Crystal record: TaNb2WRu4 (I4mm)

The starting structure is that of NbRu (P4/mmm), with 1/4 of the Nb replaced by Ta and 1/4 of the Nb replaced by W in one ordered arrangement.

Structure relaxed by PBE in the program VASP. Also run on that structure: LAK (VASP). Relaxed separately: the machine-learned potential PET-OMAD-S.

Computing times, on virtual CPUs of a shared server
Method | k-points | One run
PBE (VASP) | 9×9×9 | 4.9 min on 1 CPU
LAK (VASP) | 9×9×9 | 5 min on 2 CPUs
PET-OMAD-S | n/a | under 1 s on 1 CPU
One run is the wall time to compute the 8-atom cell from scratch, at fixed geometry with those k-points, plus any analysis of its bands, orbitals and charges, which differs between methods.

A machine-learned potential finds that this structure, once disturbed, distorts and gains at least 52 meV per atom. The density of states is a broadened average over interpolated bands, and can be 20% or more from the value at the Fermi level itself.

The crystal is tetragonal (I4mm). Its primitive cell in POSCAR format:
TaNb2WRu4
1.0
0 -4.2702 0
-4.2702 0 0
2.1351 -2.1351 -6.9302
Nb Ru Ta W
2 4 1 1
Direct
0.0014 0.9986 0.9972
0.2501 0.7499 0.4998
0.6178 0.8822 0.7645
0.1178 0.3822 0.7645
0.3822 0.1178 0.2356
0.8822 0.6178 0.2356
0.4986 0.5014 0.0028
0.75 0.25 0.5

Property | PBE | PET-OMAD-S | LAK
Formation energy (eV/atom) | −0.122 | −0.102 | n/a
Volume per atom (Å³) | 15.80 | 15.23 | n/a
Bulk modulus (GPa) | n/a | 260 | n/a
Density of states at E_F (states/eV per atom) | 0.83 | n/a | 0.66

It has no band gap in PBE, and the states at the Fermi level are mainly Ru d and Nb d.

At 0 K, PET-OMAD-S finds it unstable, with imaginary vibration in a supercell of 32 atoms (down to 126i cm⁻¹).